Relaxed structures: In2Te3

In In2Te3, one In atom in 12 was replaced by Ga, Hg or Pb. All runs used one cell of 30 atoms, in which the atoms and the lattice relaxed.

In2Te3 (I41md), relaxed in HSE06:
{"group": "I4_1md", "cell": {"a": 8.169, "c": 12.81}, "sites": [["In", "8b", 0, 0.2334, 0.75], ["Te", "4a", 0, 0, 0.3702], ["Te", "8b", 0, 0.2436, 0.9691]]}

Ga substituting for In in In2Te3 (I41md), 1 in 12, relaxed in r2SCAN:
30
Lattice="0 8.1147 -0.0544 8.1564 0 0 4.0782 -3.9282 -18.9236" pbc="T T T"
In 4.078 -1.995 -18.926
In 4.078 2.33 -18.948
Te 8.156 0.162 -17.486
Te 4.078 -1.907 -16.116
Te 4.078 2.287 -16.137
In 5.998 0.194 -15.784
In 10.315 0.194 -15.784
Te 8.156 3.999 -14.166
Te 6.124 0.192 -12.975
Te 10.189 0.192 -12.975
In 8.156 -1.814 -12.578
Ga 8.156 1.919 -12.612
Te 4.078 4.16 -11.245
Te 8.156 2.029 -9.986
Te 8.156 -1.877 -9.769
In 6.247 4.12 -9.557
In 10.066 4.12 -9.557
Te 4.078 -0.056 -8.043
Te 1.969 4.024 -6.747
Te 6.188 4.024 -6.747
In 4.078 2.128 -6.379
In 4.078 5.92 -6.372
Te 8.156 -0.015 -4.848
Te 4.078 2.1 -3.567
Te 4.078 6.011 -3.564
In 2.173 0.004 -3.165
In 5.984 0.004 -3.165
Te 8.156 4.086 -1.707
Te 2.111 0.036 -0.354
Te 6.046 0.036 -0.354

Ga substituting for In in In2Te3 (I41md), 1 in 12, relaxed in PBEsol:
30
Lattice="0 8.0061 -0.0591 8.0378 0 0 4.0189 -3.8632 -18.6937" pbc="T T T"
In 4.019 -1.96 -18.697
In 4.019 2.305 -18.723
Te 8.038 0.185 -17.323
Te 4.019 -1.905 -15.902
Te 4.019 2.301 -15.925
In 5.913 0.202 -15.598
In 10.163 0.202 -15.598
Te 8.038 3.95 -14.028
Te 6 0.193 -12.801
Te 10.076 0.193 -12.801
Ga 8.038 1.897 -12.457
In 8.038 -1.783 -12.42
Te 4.019 4.106 -11.157
Te 8.038 1.974 -9.841
Te 8.038 -1.809 -9.623
In 6.155 4.073 -9.445
In 9.921 4.073 -9.445
Te 4.019 -0.057 -7.987
Te 1.905 3.971 -6.649
Te 6.133 3.971 -6.649
In 4.019 2.099 -6.305
In 4.019 5.844 -6.3
Te 8.038 0.01 -4.832
Te 4.019 2.115 -3.505
Te 4.019 5.905 -3.507
In 2.14 0.013 -3.127
In 5.898 0.013 -3.127
Te 8.038 4.025 -1.728
Te 2.116 0.031 -0.33
Te 5.922 0.031 -0.33

Ga substituting for In in In2Te3 (I41md), 1 in 12, relaxed in HSE06:
30
Lattice="0 8.1105 -0.0549 8.1563 0 0 4.0782 -3.9261 -19.0855" pbc="T T T"
In 4.078 -1.998 -19.08
In 4.078 2.326 -19.106
Te 8.156 0.162 -17.596
Te 4.078 -1.903 -16.274
Te 4.078 2.27 -16.298
In 5.996 0.188 -15.911
In 10.317 0.188 -15.911
Te 8.156 4.006 -14.269
Te 6.133 0.188 -13.105
Te 10.179 0.188 -13.105
In 8.156 -1.812 -12.684
Ga 8.156 1.925 -12.724
Te 4.078 4.15 -11.304
Te 8.156 2.029 -10.092
Te 8.156 -1.895 -9.879
In 6.248 4.108 -9.633
In 10.065 4.108 -9.633
Te 4.078 -0.045 -8.076
Te 1.979 4.028 -6.826
Te 6.177 4.028 -6.826
In 4.078 2.135 -6.424
In 4.078 5.924 -6.425
Te 8.156 -0.002 -4.853
Te 4.078 2.095 -3.615
Te 4.078 6.024 -3.621
In 2.173 0.01 -3.186
In 5.983 0.01 -3.186
Te 8.156 4.08 -1.685
Te 2.101 0.032 -0.379
Te 6.056 0.032 -0.379

Hg substituting for In in In2Te3 (I41md), 1 in 12, relaxed in r2SCAN:
30
Lattice="0 8.1927 0.0115 8.0303 0 0 4.0151 -4.1235 -19.1534" pbc="T T T"
In 4.015 -2.226 -19.125
In 4.015 2.117 -19.141
Te 8.03 -0.074 -17.657
Te 4.015 -2.174 -16.324
Te 4.015 2.072 -16.339
In 5.899 -0.049 -15.928
In 10.162 -0.049 -15.928
Te 8.03 4.133 -14.546
Te 5.953 0.003 -13.141
Te 10.108 0.003 -13.141
In 8.03 -1.945 -12.824
Hg 8.03 2.164 -12.7
Te 4.015 3.984 -11.269
Te 8.03 -2.054 -10.008
Te 8.03 1.888 -9.914
In 6.166 4.004 -9.57
In 9.895 4.004 -9.57
Te 4.015 0.05 -8.046
Te 1.927 4.127 -6.753
Te 6.103 4.127 -6.753
In 4.015 6.046 -6.383
In 4.015 2.213 -6.346
Te 8.03 0.028 -4.914
Te 4.015 6.084 -3.572
Te 4.015 2.136 -3.538
In 2.135 0.009 -3.193
In 5.896 0.009 -3.193
Te 8.03 4.064 -1.666
Te 2.085 -0.025 -0.386
Te 5.945 -0.025 -0.386

Hg substituting for In in In2Te3 (I41md), 1 in 12, relaxed in PBEsol:
30
Lattice="0 8.0826 0.0132 7.8832 0 0 3.9416 -4.0725 -18.9191" pbc="T T T"
In 3.942 -2.208 -18.871
In 3.942 2.073 -18.905
Te 7.883 -0.094 -17.481
Te 3.942 -2.198 -16.084
Te 3.942 2.077 -16.119
In 5.79 -0.057 -15.728
In 9.977 -0.057 -15.728
Te 7.883 4.083 -14.385
Te 5.802 0.025 -12.952
Te 9.964 0.025 -12.952
In 7.883 -1.912 -12.655
Hg 7.883 2.109 -12.561
Te 3.942 3.904 -11.189
Te 7.883 -1.987 -9.856
Te 7.883 1.817 -9.788
In 6.053 3.942 -9.462
In 9.714 3.942 -9.462
Te 3.942 0.065 -7.983
Te 1.852 4.079 -6.658
Te 6.031 4.079 -6.658
In 3.942 2.191 -6.259
In 3.942 5.976 -6.308
Te 7.883 0.033 -4.913
Te 3.942 2.151 -3.466
Te 3.942 5.966 -3.511
In 2.092 0.013 -3.159
In 5.792 0.013 -3.159
Te 7.883 3.993 -1.674
Te 2.086 -0.032 -0.365
Te 5.797 -0.032 -0.365

Hg substituting for In in In2Te3 (I41md), 1 in 12, relaxed in HSE06:
30
Lattice="0 8.2168 0.0206 8.0063 0 0 4.0032 -4.1567 -19.3468" pbc="T T T"
In 4.003 -2.261 -19.323
Te 8.006 -0.098 -17.828
Te 4.003 -2.192 -16.519
Te 4.003 2.043 -16.529
In 5.878 -0.073 -16.113
In 10.134 -0.073 -16.113
Te 8.006 4.123 -14.638
Te 5.959 -0.015 -13.322
Te 10.054 -0.015 -13.322
In 8.006 -1.996 -12.93
Hg 8.006 2.179 -12.779
Te 4.003 4.005 -11.329
Te 8.006 -2.071 -10.125
Te 8.006 1.908 -10.016
In 6.147 4.019 -9.635
In 9.866 4.019 -9.635
Te 4.003 0.04 -8.07
Te 1.927 4.131 -6.826
Te 6.079 4.131 -6.826
In 4.003 2.215 -6.399
In 4.003 6.05 -6.424
Te 8.006 0.015 -4.932
Te 4.003 2.123 -3.593
Te 4.003 6.105 -3.613
In 2.131 0.002 -3.224
In 5.875 0.002 -3.224
Te 8.006 4.079 -1.635
Te 2.073 -0.025 -0.417
Te 5.933 -0.025 -0.417
In 0 6.267 0.015
